Li2CoOF2 (P4/nmm)

The starting structure is Materials Project mp-760048.

VASP relaxed the atoms and the lattice in PBE+U, with PBE PAW potentials (Li_sv, O, F, Co), a 520 eV cutoff, Gaussian smearing of 0.05 eV, U = 3.32 eV on Co d and 6×6×2 k-points along the computed cell's own vectors. r2SCAN was run once at that geometry, with no U, from the same starting spins. The spins are collinear and spin–orbit coupling is left out, so no moment has an orbital part. An atom's moment is the part within a sphere round it, so the atoms' moments needn't add up to the cell's. In a test, such moments on V to Ni lay typically 0.2 to 0.4 μB from measured ordered moments. In a test, a search of spin orders like the one below ended with antiparallel spins for three in four known antiferromagnets, and with parallel ones for seven in eight ferromagnets.

Computing times, on virtual CPUs of a shared Intel Xeon server
Method | k-points | Work | Runs | Total CPU time
PBE+U (VASP) | 6×6×2 | 1 cell of 24 atoms, relaxed | 9 | 4.7 h
r2SCAN (VASP) | 6×6×2 | 1 cell of 24 atoms, fixed geometry | 1 | 2.6 h
A total includes any relaxation, mostly from another method's geometry, and further runs for band edges, spin states, other properties or references, whose cells and meshes can differ.

The PBE+U formation energy is against the pure elements, each relaxed by the same method but with no U on Co. It includes the fitted corrections of Wang et al. (2021) that the Materials Project uses: −0.687 eV for each O, −0.462 eV for each F and −1.638 eV for each Co. In a test on known compounds, such values lay typically 0.05 eV per atom from measured enthalpies, and over 0.18 in one case of ten. It doesn't show whether the crystal is stable against other compounds.

The crystal is tetragonal (P4/nmm). Its 24-atom cell in POSCAR format:
Li2CoOF2
1.0
-2.9295 -2.9295 -0.0086
-2.9295 2.9295 -0.0086
0.0372 0 -12.6666
Li O F Co
8 4 8 4
Direct
0.25 0 0.24
0.75 0 0.76
0.25 0 0.9217
0.75 0 0.0783
0.75 0.5 0.24
0.25 0.5 0.76
0.75 0.5 0.9217
0.25 0.5 0.0783
0.25 0 0.4095
0.75 0 0.5905
0.75 0.5 0.4095
0.25 0.5 0.5905
0.75 0 0.2359
0.25 0 0.7641
0.75 0 0.9207
0.25 0 0.0793
0.25 0.5 0.2359
0.75 0.5 0.7641
0.25 0.5 0.9207
0.75 0.5 0.0793
0.75 0 0.4134
0.25 0 0.5866
0.25 0.5 0.4134
0.75 0.5 0.5866

Spin moments in μB, in the same order of atoms:
PBE+U: 0.00 0.00 0.00 0.00 0.00 0.00 0.00 0.00 0.04 0.04 −0.04 −0.04 0.02 0.02 0.00 0.00 −0.02 −0.02 0.00 0.00 2.73 2.73 −2.73 −2.73
r2SCAN: 0.00 0.00 0.00 0.00 0.00 0.00 0.00 0.00 0.04 0.04 −0.04 −0.04 0.02 0.02 0.00 0.00 −0.02 −0.02 0.00 0.00 2.68 2.68 −2.68 −2.68

Property | Method and value
Net spin moment of the 24-atom cell | PBE+U gives 0.00 μB, r2SCAN gives 0.00 μB
Formation energy | PBE+U gives −2.493 eV/atom
Volume | PBE+U gives 9.06 Å³ per atom

In PBE+U the state given has antiparallel spins that cancel, and a gap at the computed k-points. Its spins started with sizes of 4 μB on Co. The cell was doubled to hold this order. The crystal was first relaxed from a start with parallel spins, and two other patterns of signs were then tried at that geometry. The lower lay 11 meV per atom of Co below the first state, so it was relaxed in its turn and is the one given. The first had parallel spins, with a net moment of 11.95 μB for this cell. An order that wasn't tried may lie lower. The relaxation kept the symmetry of the atoms and their starting spins. Any distortions of under 0.02 Å were then averaged out. The crystal started in the space group P21/m and ended in P4/nmm. That change may belong to this one state at 0 K, and need not be seen in a sample.